Computed properties of CoTiF6 (P4/mmm)

This crystal was modelled from CoZrF6 (Fm-3m) by replacing Zr by Ti, then rearranging the Co and Ti atoms into a pattern of space group P4/mmm.

How was it computed?
We optimised the atoms and lattice with plane-wave r2SCAN in our DFT code, keeping the symmetry. For comparison we relaxed it with PBEsol (GPAW) and the machine-learned potential PET-OMat-S.

Computing times, on virtual CPUs of a shared Intel Xeon (Granite Rapids) server
Method | k-points | One run
r2SCAN (our DFT code) | 5×5×6 | 94 s on 2 CPUs
r2SCAN (GPAW) | 5×5×6 | not given
PBEsol (GPAW) | 5×5×6 | not given
r2SCAN+rVV10 (our DFT code) | 5×5×6 | 2 min on 1 CPU
PBE0 (VASP) | 3×3×4 | not given
PET-OMat-S | n/a | under 1 s on 1 CPU
One run is the wall time to compute the 8-atom cell from scratch, at fixed geometry with those k-points, plus any analysis of its bands, orbitals and charges, which differs between methods.

The spins were started parallel, and another order may lie lower.

Where are the atoms?
The crystal is tetragonal (P4/mmm). Its primitive cell in POSCAR format:
CoTiF6
1.0
-5.5128 0 0
0 -5.5128 0
0 0 3.8339
F Co Ti
6 1 1
Direct
0.2554 0.7446 0
0.7305 0.2695 0
0.9929 0.0071 0.5
0.4929 0.5071 0.5
0.2554 0.2695 0
0.7305 0.7446 0
0.9929 0.0071 0
0.4929 0.5071 0

Ti has 6 F at 1.85 to 1.92 Å; Co has 6 F at 1.92 to 2.05 Å.

What does the calculation predict?
Property | r2SCAN | PBEsol | PET-OMat-S
Formation energy (eV/atom) | −3.079 | −2.706 | n/a
Spin moment per atom (μB) | 0.38 | 0.38 | n/a
Volume per atom (Å³) | 14.56 | 14.52 | 15.40
Bulk modulus (GPa) | n/a | n/a | 74

It has no band gap in r2SCAN.

What is known of its stability?
At 0 K, PET-OMat-S finds it unstable, with imaginary vibration in a supercell of 64 atoms (down to 46i cm⁻¹).